Computed properties of CoAu5In2Bi2 (P3m1)

The starting structure is that of Au3In2 (P-3m1), with 1/6 of the Au replaced by Co and 1/2 of the In replaced by Bi in one ordered arrangement.

Method
The geometry is from r2SCAN (VASP, 450 eV cutoff) under symmetry constraints. Values from PBEsol (GPAW) and the machine-learned potential PET-OMat-S follow a separate relaxation.

Computing times, on virtual CPUs of a shared Intel Xeon server
Method | k-points | One run
r2SCAN (VASP) | 8×8×3 | not given
r2SCAN (GPAW) | 8×8×3 | 13 min on 8 CPUs
PBEsol (GPAW) | 8×8×3 | 80 s on 8 CPUs
TPSS (VASP) | 8×8×3 | not given
PET-OMat-S | n/a | under 1 s on 1 CPU
PBEsol+DMFT (w2dynamics) | 8×8×4 | not given
One run is the wall time to compute the 10-atom cell from scratch, at fixed geometry with those k-points, plus any analysis of its bands, orbitals and charges, which differs between methods. DMFT's k-points and times are for primitive cells, which can have fewer atoms, and one run covers its bands and all the iterations of its loop.

A machine-learned potential finds that this structure, once disturbed, distorts and gains at least 20 meV per atom. The properties listed below are for a state with no moment on Co. The density of states is a broadened average over interpolated bands, and can be 20% or more from the value at the Fermi level itself. The k-mesh alone can make changes of about 3% in the density of states, so its trend here is hardly resolved.

Properties
Formation energy (eV/atom): r2SCAN gives 0.059, PBEsol gives 0.021, PET-OMat-S gives 0.023
Volume per atom (Å³): r2SCAN gives 21.88, PBEsol gives 21.24, PET-OMat-S gives 22.39
Density of states at E_F (states/eV per atom): r2SCAN gives 0.42, PBEsol gives 0.48

It has no band gap in r2SCAN. With 10×10×4 k-points in place of 8×8×3, r2SCAN gives a density of states at E_F of 0.47 states/eV per atom. The hybrid HSE06 in the program VASP has no result, as it failed a test of convergence. Dynamical mean-field theory (PBEsol+DMFT in w2dynamics; U = 7.3 eV and J = 0.88 eV on Co d) describes the paramagnet at 600 K. Such results depend on U and J. The paramagnet is a Fermi liquid. It has a mass enhancement of 1.3 and no large unscreened d moment.

Stability
At 0 K, PET-OMat-S finds almost no stiffness against one strain. In r2SCAN it is unstable against its elements.

Structure
Trigonal, P3m1 (No. 156), with a = 4.486 Å, c = 12.553 Å
Co 1b (1/3, 2/3, 0.8913)
In 1a (0, 0, 0.3441), 1b (1/3, 2/3, 0.6756)
Au 1b (1/3, 2/3, 0.4132), 1a (0, 0, 0.0816), 1c (2/3, 1/3, 0.9799), 1a (0, 0, 0.5953), 1c (2/3, 1/3, 0.5078)
Bi 1b (1/3, 2/3, 0.1673), 1a (0, 0, 0.8438)